Relaxed structures: MnAl2Ge

In MnAl2Ge, the spins of the Mn atoms were started parallel, alternating in sign from one plane of Mn to the next, or absent. Indices refer to the conventional cell of the ordered crystal (Cmcm). The atoms, the lattice and the sizes of the moments relaxed in each state.

MnAl2Ge (Cmcm), spins ferromagnetic, relaxed in PBEsol (Quantum ESPRESSO):
{"group": "Cmcm", "cell": {"a": 3.819, "b": 7.634, "c": 7.872}, "sites": [["Al", "8f", 0, 0.1596, 0.0746], ["Ge", "4c", 0, 0.4955, 0.25], ["Mn", "4c", 0, 0.1914, 0.75]]}

MnAl2Ge (Cmcm), spins ferromagnetic, relaxed in LDA (VASP) (doubtful):
{"group": "Cmcm", "cell": {"a": 3.809, "b": 7.559, "c": 7.817}, "sites": [["Al", "8f", 0, 0.1599, 0.0745], ["Ge", "4c", 0, 0.495, 0.25], ["Mn", "4c", 0, 0.1912, 0.75]]}

MnAl2Ge (Cmcm), spins ferromagnetic, relaxed in r2SCAN (GPAW) (doubtful):
{"group": "Cmcm", "cell": {"a": 3.791, "b": 7.8, "c": 7.912}, "sites": [["Al", "8f", 0, 0.1589, 0.074], ["Ge", "4c", 0, 0.4969, 0.25], ["Mn", "4c", 0, 0.1931, 0.75]]}

MnAl2Ge (Cmcm), spins ferromagnetic, relaxed in MS1 (VASP) (doubtful):
{"group": "Cmcm", "cell": {"a": 3.776, "b": 7.837, "c": 7.876}, "sites": [["Al", "8f", 0, 0.158, 0.073], ["Ge", "4c", 0, 0.4946, 0.25], ["Mn", "4c", 0, 0.1966, 0.75]]}

MnAl2Ge (Cmcm), spins alternating (001) planes, relaxed in PBEsol (Quantum ESPRESSO):
{"group": "Cmcm", "cell": {"a": 3.803, "b": 7.689, "c": 7.881}, "sites": [["Al", "8f", 0, 0.1593, 0.0744], ["Ge", "4c", 0, 0.4962, 0.25], ["Mn", "4c", 0, 0.1923, 0.75]]}

MnAl2Ge (Cmcm), spins alternating (001) planes, relaxed in LDA (VASP):
{"group": "Cmcm", "cell": {"a": 3.813, "b": 7.551, "c": 7.818}, "sites": [["Al", "8f", 0, 0.16, 0.0747], ["Ge", "4c", 0, 0.495, 0.25], ["Mn", "4c", 0, 0.1908, 0.75]]}

MnAl2Ge (Cmcm), spins alternating (001) planes, relaxed in r2SCAN (GPAW):
{"group": "Cmcm", "cell": {"a": 3.79, "b": 7.872, "c": 7.972}, "sites": [["Al", "8f", 0, 0.158, 0.074], ["Ge", "4c", 0, 0.4967, 0.25], ["Mn", "4c", 0, 0.1944, 0.75]]}

MnAl2Ge (Cmcm), spins alternating (001) planes, relaxed in MS1 (VASP):
{"group": "Cmcm", "cell": {"a": 3.768, "b": 7.876, "c": 7.95}, "sites": [["Al", "8f", 0, 0.1574, 0.0727], ["Ge", "4c", 0, 0.4941, 0.25], ["Mn", "4c", 0, 0.1984, 0.75]]}

MnAl2Ge (Cmcm), spins alternating (100) planes, relaxed in PBEsol (Quantum ESPRESSO):
{"group": "Cmcm", "cell": {"a": 3.795, "b": 7.735, "c": 7.878}, "sites": [["Al", "8f", 0, 0.159, 0.074], ["Ge", "4c", 0, 0.4967, 0.25], ["Mn", "4c", 0, 0.1927, 0.75]]}

MnAl2Ge (Cmcm), spins alternating (100) planes, relaxed in LDA (VASP):
{"group": "Cmcm", "cell": {"a": 3.813, "b": 7.552, "c": 7.816}, "sites": [["Al", "8f", 0, 0.16, 0.0745], ["Ge", "4c", 0, 0.4947, 0.25], ["Mn", "4c", 0, 0.1911, 0.75]]}

MnAl2Ge (Cmcm), spins alternating (100) planes, relaxed in r2SCAN (GPAW):
{"group": "Cmcm", "cell": {"a": 3.846, "b": 7.885, "c": 7.96}, "sites": [["Al", "8f", 0, 0.1586, 0.0739], ["Ge", "4c", 0, 0.4975, 0.25], ["Mn", "4c", 0, 0.1926, 0.75]]}

MnAl2Ge (Cmcm), spins alternating (100) planes, relaxed in MS1 (VASP):
{"group": "Cmcm", "cell": {"a": 3.791, "b": 7.904, "c": 7.912}, "sites": [["Al", "8f", 0, 0.1575, 0.0727], ["Ge", "4c", 0, 0.4887, 0.25], ["Mn", "4c", 0, 0.2031, 0.75]]}

MnAl2Ge (Cmcm), no spin, relaxed in PBEsol (Quantum ESPRESSO):
{"group": "Cmcm", "cell": {"a": 3.833, "b": 7.589, "c": 7.872}, "sites": [["Al", "8f", 0, 0.1598, 0.0748], ["Ge", "4c", 0, 0.4958, 0.25], ["Mn", "4c", 0, 0.1901, 0.75]]}

MnAl2Ge (Cmcm), no spin, relaxed in LDA (VASP):
{"group": "Cmcm", "cell": {"a": 3.808, "b": 7.561, "c": 7.817}, "sites": [["Al", "8f", 0, 0.1599, 0.0745], ["Ge", "4c", 0, 0.495, 0.25], ["Mn", "4c", 0, 0.1913, 0.75]]}

MnAl2Ge (Cmcm), no spin, relaxed in r2SCAN (GPAW):
{"group": "Cmcm", "cell": {"a": 3.854, "b": 7.562, "c": 7.908}, "sites": [["Al", "8f", 0, 0.1601, 0.0753], ["Ge", "4c", 0, 0.4982, 0.25], ["Mn", "4c", 0, 0.1866, 0.75]]}
